Ru4CoPtNi2 (P4/mmm)

Ru4CoPtNi2 was modelled from Fe4CoPtNi2 (P4/mmm; itself made from CoFe by substitution) by replacing Fe by Ru.

Method
We optimised the atoms and lattice with plane-wave PBEsol in VASP, keeping the symmetry. For comparison we relaxed it with the machine-learned potential MACE-MPA-0 and r2SCAN (our DFT code).

Computing times, on virtual CPUs of a shared Intel Xeon (Granite Rapids) server
Method | k-points | One run
PBEsol (VASP) | 10×10×5 | not given
r2SCAN (our DFT code) | 10×10×5 | 2 min on 4 CPUs
MACE-MPA-0 | n/a | under 1 s on 1 CPU
One run is the wall time to compute the 8-atom cell from scratch, at fixed geometry with those k-points, plus any analysis of its bands, orbitals and charges, which differs between methods.

The density of states is a broadened average over interpolated bands, and can be 20% or more from the value at the Fermi level itself. The spins were started parallel, and another order may lie lower.

Structure
The crystal is tetragonal, P4/mmm (No. 123), with a = 3.669 Å, c = 7.428 Å. Its sites are Ru 4i (0, 1/2, 0.261); Co 1b (0, 0, 1/2); Ni 1d (1/2, 1/2, 1/2), 1c (1/2, 1/2, 0); Pt 1a (0, 0, 0).

Stability
At 0 K, MACE-MPA-0 finds no imaginary vibration in a supercell of 32 atoms. In PBEsol it is unstable against its elements.

Properties
Property | PBEsol | MACE-MPA-0 | r2SCAN
Formation energy (eV/atom) | 0.146 | 0.151 | n/a
Spin moment per atom (μB) | 0.31 | n/a | 0.61
Volume per atom (Å³) | 12.50 | 13.06 | n/a
Bulk modulus (GPa) | n/a | 277 | n/a
Density of states at E_F (states/eV per atom) | 1.38 | n/a | 1.04

It has no band gap in PBEsol.